Zr3NbCo8 (R3m)

The starting structure is a calculated one, made by putting other elements into a structure from the Materials Project or the Crystallography Open Database and relaxing it with the learned potential PET-OMat.

We optimised the atoms and lattice with plane-wave r2SCAN in our DFT code, keeping the symmetry. For comparison we relaxed it with PBEsol (our DFT code), the machine-learned potential PET-OMat-S and the hybrid HSE06 (our DFT code).

Computing times, on virtual CPUs of a shared AMD EPYC server
Method | k-points | One run
r2SCAN (our DFT code) | 7×7×7 | 1.8 min on 1 CPU
r2SCAN (VASP) | 7×7×7 | not given
PBEsol (our DFT code) | 7×7×7 | 22 s on 8 CPUs
r2SCAN-L (VASP) | 7×7×7 | not given
r2SCAN+rVV10 (our DFT code) | 7×7×7 | 1.7 min on 2 CPUs
HSE06 (our DFT code) | 7×7×7 | 1.9 min on 12 CPUs
HSE12 (our DFT code) | 7×7×7 | 1.9 min on 12 CPUs
PET-OMat-S | n/a | under 1 s on 1 CPU
One run is the wall time to compute the 12-atom cell from scratch, at fixed geometry with those k-points, plus any analysis of its bands, orbitals and charges, which differs between methods.

The properties listed below are for a state with no moment on Co. HSE06 tends to make a metal's bands too wide and its moments too large, so a GGA is often nearer to measurement. The density of states is a broadened average over interpolated bands, and can be 20% or more from the value at the Fermi level itself. The k-mesh alone can make changes of about 3% in the density of states, so its trend here is hardly resolved. A review of the runs doubts the density of states from HSE12 (our DFT code), as this method may have relaxed the cell to another structure than the given one.

Trigonal, R3m (No. 160, hexagonal axes), with a = 4.808 Å, c = 23.568 Å
Co 3a (0, 0, 0.6857), 3a (0, 0, 0.1858), 9b (0.3318, 0.1659, 0.1012), 9b (0.1662, 0.3324, 0.2703)
Zr 3a (0, 0, 0.9998), 3a (0, 0, 0.8736), 3a (0, 0, 0.4964)
Nb 3a (0, 0, 0.3727)

Property | Method and value
Formation energy (eV/atom) | r2SCAN gives −0.103, PBEsol gives −0.315, PET-OMat-S gives −0.277, HSE06 gives 0.298
Bulk modulus (GPa) | PET-OMat-S gives 172
Density of states within 0.4 eV of E_F (states/eV per atom) | r2SCAN gives 1.23, PBEsol gives 1.29, HSE06 gives 0.83

At 0 K, PET-OMat-S finds no imaginary vibration in a supercell of 48 atoms.